Relaxed structures: ZrIr3

In ZrIr3, every Ir atom was replaced by Al or Hg. Each began in the structure of ZrIr3, and the atoms and the lattice relaxed within its symmetry.

ZrIr3 (Pm-3m), relaxed in PBE (Quantum ESPRESSO):
{"group": "Pm-3m", "cell": {"a": 3.976}, "sites": [["Ir", "3c", 0, 0.5, 0.5], ["Zr", "1a", 0, 0, 0]]}

ZrIr3 (Pm-3m), relaxed in vdW-DF-cx (VASP):
{"group": "Pm-3m", "cell": {"a": 3.945}, "sites": [["Ir", "3c", 0, 0.5, 0.5], ["Zr", "1a", 0, 0, 0]]}

ZrIr3 (Pm-3m), relaxed in SCAN (VASP):
{"group": "Pm-3m", "cell": {"a": 3.912}, "sites": [["Ir", "3c", 0, 0.5, 0.5], ["Zr", "1a", 0, 0, 0]]}

ZrIr3 (Pm-3m), relaxed in optB88-vdW (SIESTA):
{"group": "Pm-3m", "cell": {"a": 3.98}, "sites": [["Ir", "3c", 0, 0.5, 0.5], ["Zr", "1a", 0, 0, 0]]}

ZrAl3 (Pm-3m), relaxed in PBE (Quantum ESPRESSO):
{"group": "Pm-3m", "cell": {"a": 4.102}, "sites": [["Al", "3c", 0, 0.5, 0.5], ["Zr", "1a", 0, 0, 0]]}

ZrAl3 (Pm-3m), relaxed in vdW-DF-cx (VASP):
{"group": "Pm-3m", "cell": {"a": 4.084}, "sites": [["Al", "3c", 0, 0.5, 0.5], ["Zr", "1a", 0, 0, 0]]}

ZrAl3 (Pm-3m), relaxed in SCAN (VASP):
{"group": "Pm-3m", "cell": {"a": 4.077}, "sites": [["Al", "3c", 0, 0.5, 0.5], ["Zr", "1a", 0, 0, 0]]}

ZrAl3 (Pm-3m), relaxed in optB88-vdW (SIESTA):
{"group": "Pm-3m", "cell": {"a": 4.134}, "sites": [["Al", "3c", 0, 0.5, 0.5], ["Zr", "1a", 0, 0, 0]]}

ZrHg3 (Pm-3m), relaxed in PBE (Quantum ESPRESSO):
{"group": "Pm-3m", "cell": {"a": 4.45}, "sites": [["Hg", "3c", 0, 0.5, 0.5], ["Zr", "1a", 0, 0, 0]]}

ZrHg3 (Pm-3m), relaxed in vdW-DF-cx (VASP):
{"group": "Pm-3m", "cell": {"a": 4.38}, "sites": [["Hg", "3c", 0, 0.5, 0.5], ["Zr", "1a", 0, 0, 0]]}

ZrHg3 (Pm-3m), relaxed in SCAN (VASP):
{"group": "Pm-3m", "cell": {"a": 4.385}, "sites": [["Hg", "3c", 0, 0.5, 0.5], ["Zr", "1a", 0, 0, 0]]}

ZrHg3 (Pm-3m), held on the lattice of ZrIr3, relaxed in PBE (Quantum ESPRESSO):
{"group": "Pm-3m", "cell": {"a": 3.976}, "sites": [["Hg", "3c", 0, 0.5, 0.5], ["Zr", "1a", 0, 0, 0]]}

ZrHg3 (Pm-3m), held on the lattice of ZrIr3, relaxed in vdW-DF-cx (VASP):
{"group": "Pm-3m", "cell": {"a": 3.945}, "sites": [["Hg", "3c", 0, 0.5, 0.5], ["Zr", "1a", 0, 0, 0]]}

ZrHg3 (Pm-3m), held on the lattice of ZrIr3, relaxed in SCAN (VASP):
{"group": "Pm-3m", "cell": {"a": 3.912}, "sites": [["Hg", "3c", 0, 0.5, 0.5], ["Zr", "1a", 0, 0, 0]]}

ZrHg3 (Pm-3m), held on the lattice of ZrIr3, relaxed in optB88-vdW (SIESTA):
{"group": "Pm-3m", "cell": {"a": 3.98}, "sites": [["Hg", "3c", 0, 0.5, 0.5], ["Zr", "1a", 0, 0, 0]]}
